Relaxed structures: CsPd2F5

One point defect at a time was put into CsPd2F5: F interstitial; He interstitial. The perfect cell has 32 atoms. Its lattice was held, and the atoms relaxed.

CsPd2F5 (C2/m), relaxed in r2SCAN:
{"group": "C2/m", "cell": {"a": 12.803, "b": 8.013, "c": 6.211, "beta": 119.02}, "sites": [["Cs", "4i", 0.1539, 0, 0.4039], ["F", "4i", 0.1893, 0, 0.9392], ["F", "8j", 0.1265, 0.3232, 0.1199], ["F", "8j", 0.1265, 0.3231, 0.6333], ["Pd", "2b", 0, 0.5, 0], ["Pd", "2d", 0, 0.5, 0.5], ["Pd", "4e", 0.25, 0.25, 0]]}

CsPd2F5 (started in C2/m), relaxed in PBEsol (doubtful: it relaxed to a cell whose proportions differ from the given one's by over 8%):
{"group": "C2/c", "cell": {"a": 10.059, "b": 11.229, "c": 6.09, "beta": 127.26}, "sites": [["Cs", "4e", 0, 0.1585, 0.25], ["F", "4e", 0, 0.1891, 0.75], ["F", "8f", 0.1769, 0.3735, 0.6841], ["F", "8f", 0.1769, 0.3736, 0.1697], ["Pd", "4b", 0, 0.5, 0], ["Pd", "4c", 0.25, 0.25, 0]]}

A neutral F interstitial in CsPd2F5 (C2/m), 32-atom cell, relaxed in r2SCAN:
33
Lattice="3.1055 4.0066 -5.5977 -3.1055 4.0066 5.5977 9.3164 -4.0066 5.5977" pbc="T T T"
F 4.371 3.457 -4.128
Pd 4.217 2.003 -2.751
F 4.254 3.379 -1.372
F 1.404 3.431 -1.302
Pd 12.331 0.007 0.059
F 6.412 2.003 0.392
F -0.077 2.003 0.707
F 5.165 -0.507 1.158
Cs 3.223 2.003 1.2
F 5.165 4.514 1.158
Cs 9.323 2.003 1.363
F 7.983 -0.645 1.502
F 10.877 -0.595 1.46
F 1.265 4.556 1.47
F 3.196 6.01 2.579
Pd 7.919 -2.003 2.89
Pd 10.796 -2.003 2.889
F 4.897 -0.513 4.095
F 4.897 4.519 4.095
F 1.148 4.634 4.225
F 7.789 -0.577 4.291
F -1.702 4.583 4.296
Cs 6.313 2.003 4.618
F 3.354 2.003 4.687
Cs 0.025 2.003 4.856
F 9.283 2.003 4.912
Pd 3.374 -0.025 5.334
Pd 3.374 4.031 5.334
Pd 9.226 -0.007 5.657
F 4.878 0.645 7.099
F 7.771 0.595 7.057
Pd 2.114 2.003 8.239
F 4.684 0.577 9.889

A neutral F interstitial in CsPd2F5 (C2/m), 32-atom cell, relaxed in PBEsol (doubtful: it relaxed to a cell whose proportions differ from the given one's by over 8%):
33
Lattice="3.0449 4.0031 -5.6146 -3.0449 4.0031 5.6146 9.1348 -4.0031 5.6146" pbc="T T T"
F 4.202 3.478 -4.124
Pd 4.138 2.002 -2.703
F 1.481 3.408 -1.342
F 4.481 3.412 -1.276
Pd 12.099 0.006 -0.006
F -0.074 2.002 0.626
F 6.243 2.002 0.57
Cs 3.087 2.002 1.141
Cs 9.168 2.002 1.249
F 7.754 -0.621 1.307
F 4.992 -0.535 1.341
F 4.992 4.538 1.341
F 10.61 -0.617 1.399
F 1.157 4.529 1.491
F 3.088 6.005 2.591
Pd 10.605 -2.002 2.845
F 7.726 -0.548 4.147
F 4.776 -0.556 4.226
F 4.776 4.559 4.226
F -1.564 4.598 4.272
F 1.436 4.594 4.339
Cs 6.163 2.002 4.508
F 3.185 2.002 4.809
F 9.115 2.002 4.906
Cs 0.032 2.002 4.963
Pd 3.222 -0.024 5.482
Pd 3.222 4.027 5.482
Pd 9.054 -0.006 5.609
F 4.709 0.621 6.921
F 7.565 0.617 7.013
Pd 2.046 2.002 8.394
Pd 4.735 2.002 8.358
F 4.681 0.548 9.762

A neutral He interstitial in CsPd2F5 (C2/m), 32-atom cell, relaxed in r2SCAN (doubtful: the cells may differ in a second way, such as a distortion that only some of them made, so their differences needn't come from the stated change):
33
Lattice="3.1054 4.0065 -5.5977 -3.1055 4.0066 5.5977 9.3164 -4.0067 5.5977" pbc="T T T"
Pd 4.605 2.264 -2.835
F 4.675 3.683 -1.394
F 1.588 3.303 -1.322
Pd 6.139 4.025 -0.053
Pd -0.01 3.934 0.033
F 6.276 1.569 1.072
F 0.092 2.39 1.195
F 4.691 4.708 1.193
F 4.634 -0.621 1.292
F 1.449 -0.323 1.322
Cs 9.274 1.82 1.303
Cs 3.148 2.139 1.251
F 1.467 4.904 1.346
F 10.987 -0.633 1.358
F 7.643 -0.917 1.465
He 5.876 3.348 2.622
Pd -1.567 5.966 2.832
F 4.453 -0.598 4.235
F 7.797 4.222 4.242
F 4.578 4.692 4.217
F 1.528 4.913 4.17
F 7.801 -1.023 4.319
F -1.749 4.551 4.276
Cs -0.061 2.134 4.36
F 3.01 2.431 4.418
F 9.203 1.478 4.471
Cs 6.186 1.715 4.731
Pd 3.085 4.002 5.556
Pd 9.269 3.965 5.6
F 4.517 0.345 6.895
F 7.724 0.579 7.015
Pd 1.485 2.029 8.342
Pd 4.611 1.684 8.432

A neutral He interstitial in CsPd2F5 (C2/m), 32-atom cell, relaxed in PBEsol (doubtful: it relaxed to a cell whose proportions differ from the given one's by over 8%):
33
Lattice="3.0449 4.0032 -5.6146 -3.0449 4.0031 5.6146 9.1347 -4.0031 5.6146" pbc="T T T"
Pd 4.523 2.219 -2.843
F 4.576 3.638 -1.404
F 1.507 3.309 -1.32
Pd 6.026 4.017 -0.05
Pd -0.014 3.942 0.033
F 6.132 1.603 1.001
Cs 3.082 2.113 1.226
F 0.067 2.363 1.156
F 4.582 4.692 1.206
F 4.563 -0.627 1.291
F 1.435 -0.37 1.329
Cs 9.091 1.839 1.26
F 7.47 -0.876 1.438
F 10.744 -0.625 1.364
F 1.43 4.853 1.352
He 5.751 3.28 2.637
Pd -1.541 5.966 2.841
F 4.483 4.678 4.233
F 1.529 4.862 4.185
F 7.663 -0.953 4.318
F 4.403 -0.599 4.253
F 7.626 4.291 4.268
F -1.686 4.552 4.293
Cs -0.058 2.11 4.411
F 9.038 1.524 4.531
F 2.967 2.386 4.466
Cs 6.06 1.755 4.807
Pd 3.022 3.992 5.563
Pd 9.088 3.968 5.62
F 4.438 0.375 6.937
F 7.613 0.58 7.03
Pd 1.462 2.023 8.371
Pd 4.516 1.736 8.454
